Computed properties of Ti4Mo5 (Fmmm)

Ti4Mo5 was built from Nb4Mo5 (Fmmm) by replacing Nb by Ti.

How was it computed?
r2SCAN: meta-GGA DFT (VASP), gave the structure
PBEsol: plane-wave DFT (GPAW), relaxed for itself
PET-OMAD-S: machine-learned potential, relaxed for itself
SOGGA: plane-wave DFT (VASP), relaxed for itself

Computing times, on virtual CPUs of a shared Intel Xeon server
Method | k-points | One run
r2SCAN (VASP) | 8×8×8 | not given
r2SCAN (GPAW) | 8×8×8 | 22 min on 8 CPUs
PBEsol (GPAW) | 8×8×8 | 6.8 min on 8 CPUs
SOGGA (VASP) | 8×8×8 | not given
PET-OMAD-S | n/a | under 1 s on 1 CPU
One run is the wall time to compute the 9-atom cell from scratch, at fixed geometry with those k-points, plus any analysis of its bands, orbitals and charges, which differs between methods.

SOGGA is a GGA for solids, which keeps the gradient expansion to second order. The density of states is a broadened average over interpolated bands, and can be 20% or more from the value at the Fermi level itself.

Where are the atoms?
The crystal is orthorhombic (Fmmm). Its primitive cell in POSCAR format:
Ti4Mo5
1.0
4.5802 0 0
-2.2901 -4.7168 0
-2.2901 0 -6.6492
Ti Mo
4 5
Direct
0.6793 0.6864 0.6722
0.3207 0.3136 0.3278
0.9929 0.3136 0.6722
0.0071 0.6864 0.3278
0 0 0
0.6649 0.3298 0
0.3351 0.6702 0
0.6616 0 0.3233
0.3384 0 0.6767

What does the calculation predict?
Formation energy (eV/atom): r2SCAN gives −0.078, PBEsol gives −0.093, PET-OMAD-S gives −0.111, SOGGA gives −0.087
Volume per atom (Å³): r2SCAN gives 15.96, PBEsol gives 15.49, PET-OMAD-S gives 15.47, SOGGA gives 15.39
Bulk modulus (GPa): PET-OMAD-S gives 170
Density of states at E_F (states/eV per atom): r2SCAN gives 1.21, PBEsol gives 1.25, SOGGA gives 1.24

It has no band gap in r2SCAN, and the states at the Fermi level are mainly Ti d and Mo d.

What is known of its stability?
At 0 K, PET-OMAD-S finds no imaginary vibration in a supercell of 36 atoms.